Relaxed structures: Zn2GeSiAs4

In Zn2GeSiAs4, every As atom was replaced by N, P or Sb. Each began in the structure of Zn2GeSiAs4, and the atoms and the lattice relaxed within its symmetry.

Zn2GeSiAs4 (I-42m), relaxed in PBEsol:
{"group": "I-42m", "cell": {"a": 5.561, "c": 11.287}, "sites": [["As", "8i", 0.2433, 0.2433, 0.6268], ["Ge", "2a", 0, 0, 0], ["Si", "2b", 0, 0, 0.5], ["Zn", "4d", 0, 0.5, 0.25]]}

Zn2GeSiAs4 (I-42m), relaxed in HSE06:
{"group": "I-42m", "cell": {"a": 5.572, "c": 11.428}, "sites": [["As", "8i", 0.2434, 0.2434, 0.6245], ["Ge", "2a", 0, 0, 0], ["Si", "2b", 0, 0, 0.5], ["Zn", "4d", 0, 0.5, 0.25]]}

Zn2GeSiP4 (I-42m), relaxed in PBEsol:
{"group": "I-42m", "cell": {"a": 5.31, "c": 10.873}, "sites": [["Ge", "2a", 0, 0, 0], ["P", "8i", 0.243, 0.243, 0.6249], ["Si", "2b", 0, 0, 0.5], ["Zn", "4d", 0, 0.5, 0.25]]}

Zn2GeSiP4 (I-42m), relaxed in HSE06:
{"group": "I-42m", "cell": {"a": 5.327, "c": 11.02}, "sites": [["Ge", "2a", 0, 0, 0], ["P", "8i", 0.2431, 0.2431, 0.6224], ["Si", "2b", 0, 0, 0.5], ["Zn", "4d", 0, 0.5, 0.25]]}

Zn2GeSiSb4 (I-42m), relaxed in PBEsol:
{"group": "I-42m", "cell": {"a": 6.044, "c": 12.074}, "sites": [["Ge", "2a", 0, 0, 0], ["Sb", "8i", 0.2448, 0.2448, 0.6295], ["Si", "2b", 0, 0, 0.5], ["Zn", "4d", 0, 0.5, 0.25]]}

Zn2GeSiSb4 (I-42m), relaxed in HSE06:
{"group": "I-42m", "cell": {"a": 6.065, "c": 12.212}, "sites": [["Ge", "2a", 0, 0, 0], ["Sb", "8i", 0.2449, 0.2449, 0.6274], ["Si", "2b", 0, 0, 0.5], ["Zn", "4d", 0, 0.5, 0.25]]}

Zn2GeSiP4 (I-42m), held on the lattice of Zn2GeSiAs4, relaxed in r2SCAN:
{"group": "I-42m", "cell": {"a": 5.564, "c": 11.355}, "sites": [["Ge", "2a", 0, 0, 0], ["P", "8i", 0.2422, 0.2422, 0.6231], ["Si", "2b", 0, 0, 0.5], ["Zn", "4d", 0, 0.5, 0.25]]}

Zn2GeSiP4 (I-42m), held on the lattice of Zn2GeSiAs4, relaxed in PBEsol:
{"group": "I-42m", "cell": {"a": 5.561, "c": 11.29}, "sites": [["Ge", "2a", 0, 0, 0], ["P", "8i", 0.2421, 0.2421, 0.6242], ["Si", "2b", 0, 0, 0.5], ["Zn", "4d", 0, 0.5, 0.25]]}

Zn2GeSiP4 (I-42m), held on the lattice of Zn2GeSiAs4, relaxed in HSE06:
{"group": "I-42m", "cell": {"a": 5.572, "c": 11.429}, "sites": [["Ge", "2a", 0, 0, 0], ["P", "8i", 0.2423, 0.2423, 0.6214], ["Si", "2b", 0, 0, 0.5], ["Zn", "4d", 0, 0.5, 0.25]]}
